Relaxed structures: RbI3

Films of RbI3 were cut with (001) or (010) faces. Each has the bulk's composition, and bare surfaces. The in-plane lattice was held at the bulk's, and all atoms relaxed.

RbI3 (Pnma), relaxed in HSE06:
{"group": "Pnma", "cell": {"a": 11.006, "b": 6.922, "c": 10.024}, "sites": [["I", "4c", 0.0681, 0.75, 0.2675], ["I", "4c", 0.1291, 0.25, 0.5492], ["I", "4c", 0.1611, 0.75, 0.8576], ["Rb", "4c", 0.1741, 0.25, 0.0277]]}

The (001) surface of RbI3 (Pnma), 14.7 Å film, relaxed in HSE06:
24
Lattice="11.0207 0 0 0 6.9038 0 0 0 27.4453" pbc="T T F"
I 10.379 1.726 6.261
I 7.118 5.178 7.252
I 1.548 1.726 7.981
Rb 3.605 5.178 8.835
Rb 7.66 1.726 9.028
I 9.423 5.178 9.114
I 3.96 1.726 9.944
I 0.578 5.178 11.003
I 6.392 5.178 11.464
I 9.266 1.726 12.42
Rb 1.951 1.726 13.232
I 4.134 5.178 13.178
Rb 9.069 5.178 14.213
I 6.886 1.726 14.267
I 1.754 5.178 15.026
I 4.628 1.726 15.981
I 10.443 1.726 16.442
I 7.061 5.178 17.501
I 1.598 1.726 18.331
Rb 3.361 5.178 18.418
Rb 7.416 1.726 18.611
I 9.473 5.178 19.464
I 3.903 1.726 20.193
I 0.641 5.178 21.184

The (001) surface of RbI3 (Pnma), 14.7 Å film, relaxed in PBEsol:
24
Lattice="10.6428 0 0 0 6.5708 0 0 0 27.4453" pbc="T T F"
I 9.932 1.643 6.459
I 6.918 4.928 7.324
I 1.463 1.643 8.248
Rb 3.475 4.928 8.811
Rb 7.366 1.643 9.123
I 9.183 4.928 9.249
I 3.825 1.643 10.175
I 0.7 4.928 11.164
I 6.246 4.928 11.406
I 8.975 1.643 12.368
I 4.005 4.928 13.185
Rb 1.878 1.643 13.303
Rb 8.765 4.928 14.142
I 6.637 1.643 14.26
I 1.668 4.928 15.078
I 4.397 1.643 16.039
I 9.943 1.643 16.281
I 6.818 4.928 17.271
I 1.46 1.643 18.196
Rb 3.277 4.928 18.322
Rb 7.168 1.643 18.635
I 9.179 4.928 19.197
I 3.725 1.643 20.122
I 0.711 4.928 20.986

The (001) surface of RbI3 (Pnma), 14.7 Å film, relaxed in r2SCAN:
24
Lattice="10.909 0 0 0 6.739 0 0 0 27.4453" pbc="T T F"
I 10.224 1.685 6.318
I 7.074 5.054 7.235
I 1.505 1.685 8.1
Rb 3.557 5.054 8.767
Rb 7.569 1.685 9.055
I 9.396 5.054 9.136
I 3.922 1.685 10.06
I 0.659 5.054 11.068
I 6.364 5.054 11.419
I 9.19 1.685 12.372
I 4.106 5.054 13.193
Rb 1.933 1.685 13.266
Rb 8.976 5.054 14.18
I 6.803 1.685 14.253
I 1.719 5.054 15.073
I 4.545 1.685 16.026
I 10.25 1.685 16.378
I 6.987 5.054 17.386
I 1.513 1.685 18.309
Rb 3.34 5.054 18.39
Rb 7.352 1.685 18.678
I 9.404 5.054 19.346
I 3.835 1.685 20.211
I 0.685 5.054 21.127

The (010) surface of RbI3 (Pnma), 13.1 Å film, relaxed in HSE06:
32
Lattice="10.0373 0 0 0 11.0207 0 0 0 22.8545" pbc="T T F"
I 7.79 4.885 6.016
I 7.266 10.395 6.016
I 5.395 1.545 6.097
I 9.661 7.055 6.097
I 3.452 3.804 6.203
I 1.567 9.315 6.203
Rb 0.217 1.89 6.44
Rb 4.802 7.4 6.44
Rb 5.261 3.554 9.586
Rb 9.795 9.065 9.586
I 2.685 0.734 9.704
I 0.489 4.084 9.723
I 2.334 6.244 9.704
I 4.529 9.595 9.723
I 8.596 1.773 9.762
I 6.46 7.283 9.762
I 5.508 1.426 13.131
I 3.578 3.737 13.092
I 9.548 6.936 13.131
I 1.441 9.248 13.092
I 7.704 4.777 13.151
I 7.352 10.287 13.151
Rb 0.243 1.956 13.268
Rb 4.776 7.466 13.268
Rb 5.236 3.621 16.415
Rb 9.82 9.131 16.415
I 8.47 1.706 16.651
I 6.586 7.216 16.651
I 2.771 0.625 16.839
I 0.376 3.966 16.758
I 2.248 6.136 16.839
I 4.642 9.476 16.758

The (010) surface of RbI3 (Pnma), 13.1 Å film, relaxed in PBEsol:
32
Lattice="9.7692 0 0 0 10.6428 0 0 0 22.8545" pbc="T T F"
I 5.298 1.441 6.405
I 3.332 3.683 6.412
I 7.474 4.576 6.405
I 9.356 6.762 6.405
I 1.552 9.005 6.412
I 7.18 9.897 6.405
Rb 0.212 1.806 6.654
Rb 4.673 7.127 6.654
Rb 5.135 3.481 9.68
Rb 9.519 8.802 9.68
I 2.544 0.824 9.783
I 0.478 3.967 9.807
I 2.34 6.146 9.783
I 4.407 9.288 9.807
I 8.301 1.682 9.86
I 6.353 7.004 9.86
I 5.362 1.355 13.048
I 3.417 3.639 12.995
I 9.292 6.676 13.048
I 1.468 8.96 12.995
I 7.429 4.497 13.072
I 7.225 9.819 13.072
Rb 0.251 1.841 13.174
Rb 4.634 7.162 13.174
Rb 5.096 3.516 16.201
Rb 9.558 8.837 16.201
I 2.589 0.746 16.449
I 8.217 1.638 16.443
I 0.413 3.88 16.449
I 2.296 6.067 16.449
I 6.437 6.96 16.443
I 4.472 9.202 16.449

The (010) surface of RbI3 (Pnma), 13.1 Å film, relaxed in r2SCAN:
32
Lattice="9.9556 0 0 0 10.909 0 0 0 22.8545" pbc="T T F"
I 7.674 4.743 6.233
I 7.26 10.198 6.233
I 5.353 1.477 6.261
I 3.393 3.761 6.296
I 9.581 6.932 6.261
I 1.585 9.216 6.296
Rb 0.213 1.842 6.543
Rb 4.765 7.296 6.543
Rb 5.224 3.55 9.638
Rb 9.709 9.004 9.638
I 2.63 0.786 9.737
I 2.348 6.241 9.737
I 8.47 1.738 9.81
I 0.461 4.066 9.759
I 6.463 7.192 9.81
I 4.517 9.521 9.759
I 3.493 3.717 13.045
I 1.485 9.171 13.045
I 5.438 1.388 13.095
I 7.608 4.668 13.118
I 9.495 6.843 13.095
I 7.325 10.123 13.118
Rb 0.247 1.905 13.216
Rb 4.731 7.359 13.216
Rb 5.191 3.613 16.312
Rb 9.743 9.068 16.312
I 2.696 0.711 16.621
I 8.371 1.693 16.559
I 0.375 3.977 16.594
I 2.282 6.166 16.621
I 6.563 7.148 16.559
I 4.603 9.432 16.594
